Relaxed structures: ScPO4

In ScPO4, a fraction x of the P atoms was replaced by As. Every composition used one cell of 12 atoms with 2 of these sites, and the atoms and the lattice relaxed.

ScPO4 (Cmcm), relaxed in GAM (VASP):
{"group": "Cmcm", "cell": {"a": 5.325, "b": 8.119, "c": 6.791}, "sites": [["O", "8f", 0, 0.2453, 0.564], ["O", "8g", 0.24, 0.4614, 0.75], ["P", "4c", 0, 0.3494, 0.75], ["Sc", "4a", 0, 0, 0]]}

ScPO4 (Cmcm), relaxed in LDA (SIESTA):
{"group": "Cmcm", "cell": {"a": 5.24, "b": 7.816, "c": 6.563}, "sites": [["O", "8f", 0, 0.2531, 0.5545], ["O", "8g", 0.2436, 0.4746, 0.75], ["P", "4c", 0, 0.3574, 0.75], ["Sc", "4a", 0, 0, 0]]}

Sc2AsPO8 (Amm2), relaxed in PBEsol (VASP):
{"group": "Amm2", "cell": {"a": 6.682, "b": 5.422, "c": 8.123}, "sites": [["As", "2a", 0, 0, 0.6486], ["O", "4c", 0.2146, 0, 0.756], ["O", "4c", 0.3104, 0, 0.2492], ["O", "4d", 0, 0.2412, 0.0238], ["O", "4e", 0.5, 0.2375, 0.4666], ["P", "2b", 0.5, 0, 0.3541], ["Sc", "4c", 0.2545, 0, 0.0031]]}

Sc2AsPO8 (Amm2), relaxed in GAM (VASP):
{"group": "Amm2", "cell": {"a": 6.81, "b": 5.465, "c": 8.243}, "sites": [["As", "2a", 0, 0, 0.6508], ["O", "4c", 0.2078, 0, 0.7592], ["O", "4c", 0.3155, 0, 0.2462], ["O", "4d", 0, 0.2433, 0.0293], ["O", "4e", 0.5, 0.2351, 0.4616], ["P", "2b", 0.5, 0, 0.351], ["Sc", "4c", 0.2545, 0, 0.0027]]}

Sc2AsPO8 (Amm2), relaxed in LDA (SIESTA):
{"group": "Amm2", "cell": {"a": 6.586, "b": 5.381, "c": 7.895}, "sites": [["As", "2a", 0, 0, 0.6439], ["O", "4c", 0.2219, 0, 0.7492], ["O", "4c", 0.306, 0, 0.255], ["O", "4d", 0, 0.2387, 0.0148], ["O", "4e", 0.5, 0.2395, 0.4754], ["P", "2b", 0.5, 0, 0.3603], ["Sc", "4c", 0.255, 0, 0.0035]]}

ScAsO4 (Cmcm), relaxed in PBEsol (VASP):
{"group": "Cmcm", "cell": {"a": 5.542, "b": 8.3, "c": 6.681}, "sites": [["As", "4c", 0, 0.3523, 0.75], ["O", "8f", 0, 0.243, 0.538], ["O", "8g", 0.246, 0.0248, 0.25], ["Sc", "4a", 0, 0, 0]]}

ScAsO4 (Cmcm), relaxed in GAM (VASP):
{"group": "Cmcm", "cell": {"a": 5.586, "b": 8.433, "c": 6.815}, "sites": [["As", "4c", 0, 0.3498, 0.75], ["O", "8f", 0, 0.2396, 0.5449], ["O", "8g", 0.2483, 0.0302, 0.25], ["Sc", "4a", 0, 0, 0]]}
